Relaxed structures: CuGaO2

The amount of Al in CuGaO2 was varied, by putting it in place of one Ga atom in cells of 28 and 16 atoms. In each cell the atoms and the lattice relaxed.

Al substituting for Ga in CuGaO2 (R-3m), 14.3% Al, relaxed in HSE06 (VASP):
{"group": "R-3", "cell": {"a": 7.848, "c": 17.143}, "sites": [["Al", "3a", 0, 0, 0], ["Cu", "3b", 0, 0, 0.5], ["Cu", "18f", 0.0471, 0.235, 0.1661], ["Ga", "18f", 0.0493, 0.2399, 0.6667], ["O", "6c", 0, 0, 0.3919], ["O", "18f", 0.0457, 0.2297, 0.0576], ["O", "18f", 0.0486, 0.2387, 0.2747]]}

Al substituting for Ga in CuGaO2 (R-3m), 14.3% Al, relaxed in PBEsol (Quantum ESPRESSO):
{"group": "R-3", "cell": {"a": 7.811, "c": 17.104}, "sites": [["Al", "3b", 0, 0, 0.5], ["Cu", "3a", 0, 0, 0], ["Cu", "18f", 0.0469, 0.8123, 0.6661], ["Ga", "18f", 0.0492, 0.8094, 0.1667], ["O", "6c", 0, 0, 0.1075], ["O", "18f", 0.0457, 0.8162, 0.5582], ["O", "18f", 0.0488, 0.8101, 0.774]]}

Al substituting for Ga in CuGaO2 (R-3m), 14.3% Al, relaxed in r2SCAN (VASP):
{"group": "R-3", "cell": {"a": 7.818, "c": 17.169}, "sites": [["Al", "3a", 0, 0, 0], ["Cu", "3b", 0, 0, 0.5], ["Cu", "18f", 0.0472, 0.2349, 0.166], ["Ga", "18f", 0.0493, 0.2399, 0.6667], ["O", "6c", 0, 0, 0.3922], ["O", "18f", 0.0457, 0.2292, 0.0578], ["O", "18f", 0.0488, 0.2387, 0.2743]]}

Al substituting for Ga in CuGaO2 (R-3m), 14.3% Al, relaxed in vdW-DF-cx (SIESTA):
{"group": "R-3", "cell": {"a": 7.867, "c": 17.278}, "sites": [["Al", "3b", 0, 0, 0.5], ["Cu", "3a", 0, 0, 0], ["Cu", "18f", 0.0472, 0.8121, 0.6661], ["Ga", "18f", 0.0494, 0.8095, 0.1667], ["O", "6c", 0, 0, 0.1074], ["O", "18f", 0.0455, 0.8166, 0.5583], ["O", "18f", 0.049, 0.8101, 0.7738]]}

Al substituting for Ga in CuGaO2 (R-3m), 25% Al, relaxed in HSE06 (VASP):
{"group": "R-3m", "cell": {"a": 5.907, "c": 17.116}, "sites": [["Al", "3a", 0, 0, 0], ["Cu", "3b", 0, 0, 0.5], ["Cu", "9d", 0, 0.5, 0.5], ["Ga", "9e", 0, 0.5, 0], ["O", "6c", 0, 0, 0.3915], ["O", "18h", 0.0101, 0.505, 0.6087]]}

Al substituting for Ga in CuGaO2 (R-3m), 25% Al, relaxed in PBEsol (Quantum ESPRESSO):
{"group": "R-3m", "cell": {"a": 5.881, "c": 17.077}, "sites": [["Al", "3a", 0, 0, 0], ["Cu", "3b", 0, 0, 0.5], ["Cu", "9d", 0, 0.5, 0.5], ["Ga", "9e", 0, 0.5, 0], ["O", "6c", 0, 0, 0.3922], ["O", "18h", 0.0104, 0.5052, 0.6081]]}

Al substituting for Ga in CuGaO2 (R-3m), 25% Al, relaxed in r2SCAN (VASP):
{"group": "R-3m", "cell": {"a": 5.886, "c": 17.135}, "sites": [["Al", "3a", 0, 0, 0], ["Cu", "3b", 0, 0, 0.5], ["Cu", "9d", 0, 0.5, 0.5], ["Ga", "9e", 0, 0.5, 0], ["O", "6c", 0, 0, 0.3919], ["O", "18h", 0.0107, 0.5054, 0.6085]]}

Al substituting for Ga in CuGaO2 (R-3m), 25% Al, relaxed in vdW-DF-cx (SIESTA):
{"group": "R-3m", "cell": {"a": 5.92, "c": 17.253}, "sites": [["Al", "3b", 0, 0, 0.5], ["Cu", "3a", 0, 0, 0], ["Cu", "9e", 0, 0.5, 0], ["Ga", "9d", 0, 0.5, 0.5], ["O", "6c", 0, 0, 0.1076], ["O", "18h", 0.0111, 0.5055, 0.108]]}
